Computed properties of InAl2 (I4/mmm)

InAl2 was modelled from GaAl2 (I4/mmm; itself made from Al by substitution) by replacing Ga by In.

How was it computed?
We optimised the atoms and lattice with plane-wave PBE in VASP, keeping the symmetry. We then ran LAK (VASP) on the result. For comparison we relaxed it with the machine-learned potential PET-OMAD-S.

Computing times, on virtual CPUs of a shared server
Method | k-points | One run
PBE (VASP) | 13×13×13 | 51 s on 1 CPU
LAK (VASP) | 13×13×13 | 7.9 min on 1 CPU
PET-OMAD-S | n/a | under 1 s on 1 CPU
One run is the wall time to compute the 3-atom cell from scratch, at fixed geometry with those k-points, plus any analysis of its bands, orbitals and charges, which differs between methods.

The density of states is a broadened average over interpolated bands, and can be 20% or more from the value at the Fermi level itself. The Fermi velocity is from interpolated bands, which at times puts it 10 to 20% too low.

Where are the atoms?
{"space_group": "I4/mmm (No. 139)", "abc_angstrom": [3.104, 3.104, 12.562], "angles": [90, 90, 90], "sites": [["Al", "4e", 0, 0, 0.1797], ["In", "2b", 0, 0, 0.5]]}

What does the calculation predict?
Formation energy (eV/atom): PBE gives 0.133, PET-OMAD-S gives 0.126
Volume per atom (Å³): PBE gives 20.17, PET-OMAD-S gives 19.37
Bulk modulus (GPa): PET-OMAD-S gives 57
Density of states at E_F (states/eV per atom): PBE gives 0.41, LAK gives 0.37
Highest phonon at Γ (cm⁻¹): PBE gives 252, PET-OMAD-S gives 256
Mean Fermi velocity (10⁵ m/s): PBE gives 12.2, LAK gives 13.3

It has no band gap in PBE.

What is known of its stability?
At 0 K, PBE finds no imaginary vibration at the zone centre. In PBE it is unstable against its elements.